Trigonal NiPbO3 from first principles

This crystal was modelled from NiGeO3 (R-3) by replacing Ge by Pb.

Method
We optimised the atoms and lattice with plane-wave r2SCAN in our DFT code, keeping the symmetry. For comparison we relaxed it with the hybrid HSE06 (our DFT code) and PBEsol (our DFT code).

Computing times, on virtual CPUs of a shared AMD EPYC server
Method | k-points | One run
r2SCAN (our DFT code) | 7×7×7 | 1.7 min on 1 CPU
PBEsol (our DFT code) | 7×7×7 | 51 s on 1 CPU
r2SCAN+rVV10 (our DFT code) | 7×7×7 | 40 s on 1 CPU
TASK (VASP) | 7×7×7 | not given
HSE06 (our DFT code) | 3×3×3 | 58 s on 1 CPU
HSEsol (our DFT code) | 3×3×3 | 47 s on 1 CPU
PBEsol+DMFT (w2dynamics) | 8×8×8 | not given
One run is the wall time to compute the 10-atom cell from scratch, at fixed geometry with those k-points, plus any analysis of its bands, orbitals and charges, which differs between methods. Semilocal runs correct the energies, forces and stresses of HSE06 (our DFT code) and HSEsol (our DFT code) for a coarse k-mesh, and a single run's time leaves them out. DMFT's k-points and times are for primitive cells, which can have fewer atoms, and one run covers its bands and all the iterations of its loop.

An atom moved by 1.0 Å as the cell relaxed, so its bonds may not be those that it was built with. The cell's proportions changed by 53% as it relaxed. The properties listed below are for a state with no moment on Ni. Spin-orbit coupling is left out of the properties listed below, though the crystal holds Pb. The HSE06 k-mesh is coarse, which can put its gap about 0.05 eV off.

Structure
The crystal is trigonal (R-3). Its primitive cell in POSCAR format:
NiPbO3
1.0
2.4528 1.4161 7.3271
-2.4528 1.4161 7.3271
0 -2.8323 7.3271
O Ni Pb
6 2 2
Direct
0.4528 0.8314 0.0742
0.5472 0.1686 0.9258
0.8314 0.0742 0.4528
0.1686 0.9258 0.5472
0.0742 0.4528 0.8314
0.9258 0.5472 0.1686
0.8333 0.8333 0.8333
0.1667 0.1667 0.1667
0.6011 0.6011 0.6011
0.3989 0.3989 0.3989

Properties
Method | Band gap (eV) | Formation energy (eV/atom) | Volume per atom (Å³) | Bulk modulus (GPa)
r2SCAN | 1.14 | −1.059 | 15.27 | n/a
HSE06 | 2.11 | −0.873 | 16.73 | n/a
PBEsol | 0.81 | −0.907 | 14.58 | 32

In r2SCAN the gap is indirect; the valence edge is mainly O p and Pb s; the conduction edge is mainly Ni d and O p. In VASP, PBEsol gives a band gap of 0.71 eV (while in our DFT code it gives 0.81 eV). Dynamical mean-field theory (PBEsol+DMFT in w2dynamics; U = 8.9 eV and J = 0.93 eV on Ni d; a static U of 8 eV on O p) describes the paramagnet at 600 K. Such results depend on U and J, and a gap is typically 0.6 eV off. The paramagnet is an insulator, whose states are 23% Ni d just below the gap and 46% just above. It has a gap of about 0.4 eV and no large unscreened d moment.

Experiment
A sample of this composition has been made, with a cell that fits R3c (quoted by Hao et al., 2012).

Stability
At 0 K, r2SCAN finds no imaginary vibration at the zone centre, though the machine-learned potential MACE-MPA-0 finds almost no stiffness against one strain.